Relaxed structures: CdPo

In CdPo, every Cd atom was replaced by Mg, Zn, Sn or Pb. Each began in the structure of CdPo, and the atoms and the lattice relaxed within its symmetry.

CdPo (F-43m), relaxed in SCAN+rVV10 (VASP):
{"group": "F-43m", "cell": {"a": 6.646}, "sites": [["Cd", "4a", 0, 0, 0], ["Po", "4c", 0.25, 0.25, 0.25]]}

CdPo (F-43m), relaxed in r2SCAN+SOC (our DFT code):
{"group": "F-43m", "cell": {"a": 6.783}, "sites": [["Cd", "4a", 0, 0, 0], ["Po", "4c", 0.25, 0.25, 0.25]]}

CdPo (F-43m), relaxed in LDA (SIESTA):
{"group": "F-43m", "cell": {"a": 6.639}, "sites": [["Cd", "4a", 0, 0, 0], ["Po", "4c", 0.25, 0.25, 0.25]]}

MgPo (F-43m), relaxed in PBEsol+SOC (VASP):
{"group": "F-43m", "cell": {"a": 6.662}, "sites": [["Mg", "4a", 0, 0, 0], ["Po", "4c", 0.25, 0.25, 0.25]]}

MgPo (F-43m), relaxed in SCAN+rVV10 (VASP):
{"group": "F-43m", "cell": {"a": 6.61}, "sites": [["Mg", "4a", 0, 0, 0], ["Po", "4c", 0.25, 0.25, 0.25]]}

MgPo (F-43m), relaxed in r2SCAN+SOC (our DFT code):
{"group": "F-43m", "cell": {"a": 6.667}, "sites": [["Mg", "4a", 0, 0, 0], ["Po", "4c", 0.25, 0.25, 0.25]]}

MgPo (F-43m), relaxed in LDA (SIESTA):
{"group": "F-43m", "cell": {"a": 6.599}, "sites": [["Mg", "4a", 0, 0, 0], ["Po", "4c", 0.25, 0.25, 0.25]]}

ZnPo (F-43m), relaxed in SCAN+rVV10 (VASP):
{"group": "F-43m", "cell": {"a": 6.231}, "sites": [["Po", "4c", 0.25, 0.25, 0.25], ["Zn", "4a", 0, 0, 0]]}

SnPo (F-43m), relaxed in PBEsol (our DFT code):
{"group": "F-43m", "cell": {"a": 7.193}, "sites": [["Po", "4c", 0.25, 0.25, 0.25], ["Sn", "4a", 0, 0, 0]]}

SnPo (F-43m), relaxed in PBEsol+SOC (VASP):
{"group": "F-43m", "cell": {"a": 7.223}, "sites": [["Po", "4c", 0.25, 0.25, 0.25], ["Sn", "4a", 0, 0, 0]]}

SnPo (F-43m), relaxed in SCAN+rVV10 (VASP):
{"group": "F-43m", "cell": {"a": 7.141}, "sites": [["Po", "4c", 0.25, 0.25, 0.25], ["Sn", "4a", 0, 0, 0]]}

SnPo (F-43m), relaxed in r2SCAN+SOC (our DFT code):
{"group": "F-43m", "cell": {"a": 7.309}, "sites": [["Po", "4c", 0.25, 0.25, 0.25], ["Sn", "4a", 0, 0, 0]]}

SnPo (F-43m), relaxed in HSE06 (our DFT code):
{"group": "F-43m", "cell": {"a": 7.297}, "sites": [["Po", "4c", 0.25, 0.25, 0.25], ["Sn", "4a", 0, 0, 0]]}

SnPo (F-43m), relaxed in LDA (SIESTA):
{"group": "F-43m", "cell": {"a": 7.155}, "sites": [["Po", "4c", 0.25, 0.25, 0.25], ["Sn", "4a", 0, 0, 0]]}

PbPo (F-43m), relaxed in PBEsol (our DFT code):
{"group": "F-43m", "cell": {"a": 7.339}, "sites": [["Pb", "4a", 0, 0, 0], ["Po", "4c", 0.25, 0.25, 0.25]]}

PbPo (F-43m), relaxed in PBEsol+SOC (VASP):
{"group": "F-43m", "cell": {"a": 7.349}, "sites": [["Pb", "4a", 0, 0, 0], ["Po", "4c", 0.25, 0.25, 0.25]]}

PbPo (F-43m), relaxed in SCAN+rVV10 (VASP):
{"group": "F-43m", "cell": {"a": 7.268}, "sites": [["Pb", "4a", 0, 0, 0], ["Po", "4c", 0.25, 0.25, 0.25]]}

PbPo (F-43m), relaxed in r2SCAN+SOC (our DFT code):
{"group": "F-43m", "cell": {"a": 7.43}, "sites": [["Pb", "4a", 0, 0, 0], ["Po", "4c", 0.25, 0.25, 0.25]]}

PbPo (F-43m), relaxed in HSE06 (our DFT code):
{"group": "F-43m", "cell": {"a": 7.422}, "sites": [["Pb", "4a", 0, 0, 0], ["Po", "4c", 0.25, 0.25, 0.25]]}

PbPo (F-43m), relaxed in LDA (SIESTA):
{"group": "F-43m", "cell": {"a": 7.284}, "sites": [["Pb", "4a", 0, 0, 0], ["Po", "4c", 0.25, 0.25, 0.25]]}
